Relaxed structures: Ti2NbVSi4

In Ti2NbVSi4, every Ti atom was replaced by Zr, Hf or Ta. Each began in the structure of Ti2NbVSi4, and the atoms and the lattice relaxed within its symmetry.

Hf2NbVSi4 (Pmmm), held on the lattice of Ti2NbVSi4, relaxed in PBE (VASP):
{"group": "Pmmm", "cell": {"a": 3.514, "b": 4.397, "c": 7.532}, "sites": [["Hf", "1b", 0.5, 0, 0], ["Hf", "1d", 0.5, 0, 0.5], ["Nb", "1g", 0, 0.5, 0.5], ["Si", "2q", 0, 0, 0.247], ["Si", "2t", 0.5, 0.5, 0.2408], ["V", "1e", 0, 0.5, 0]]}
